Orthorhombic Ru5RhAl6 from first principles

The starting structure is a calculated one from the Alexandria database (agm006132490).

How was it computed?
r2SCAN: meta-GGA DFT (VASP), gave the structure
PBEsol: plane-wave DFT (Quantum ESPRESSO), relaxed for itself
PET-OMat-S: machine-learned potential, relaxed for itself

Computing times, on virtual CPUs of a shared Intel Xeon server
Method | k-points | One run
r2SCAN (VASP) | 8×8×6 | not given
r2SCAN (GPAW) | 8×8×6 | 8.8 min on 8 CPUs
PBEsol (Quantum ESPRESSO) | 8×8×6 | not given
PET-OMat-S | n/a | under 1 s on 1 CPU
One run is the wall time to compute the 12-atom cell from scratch, at fixed geometry with those k-points, plus any analysis of its bands, orbitals and charges, which differs between methods.

The density of states is a broadened average over interpolated bands, and can be 20% or more from the value at the Fermi level itself.

What does the calculation predict?
Property | r2SCAN | PBEsol | PET-OMat-S
Formation energy (eV/atom) | −0.817 | −0.715 | −0.715
Volume per atom (Å³) | 13.25 | 13.15 | 13.55
Bulk modulus (GPa) | n/a | n/a | 194
Density of states within 0.4 eV of E_F (states/eV per atom) | 0.64 | 0.67 | n/a

It has no band gap in r2SCAN, and the states at the Fermi level are mainly Ru d.

What is known of its stability?
At 0 K, PET-OMat-S finds no imaginary vibration at the zone centre.

Where are the atoms?
The crystal is orthorhombic (Cmmm). Its primitive cell in POSCAR format:
Ru5RhAl6
1.0
2.1067 -6.3208 0
2.1067 6.3208 0
0 0 5.9687
Al Ru Rh
6 5 1
Direct
0.5 0.5 0.25
0.5 0.5 0.75
0.8323 0.1677 0.25
0.1677 0.8323 0.75
0.1677 0.8323 0.25
0.8323 0.1677 0.75
0 0 0
0.6658 0.3342 0
0.3342 0.6658 0
0.666 0.334 0.5
0.334 0.666 0.5
0 0 0.5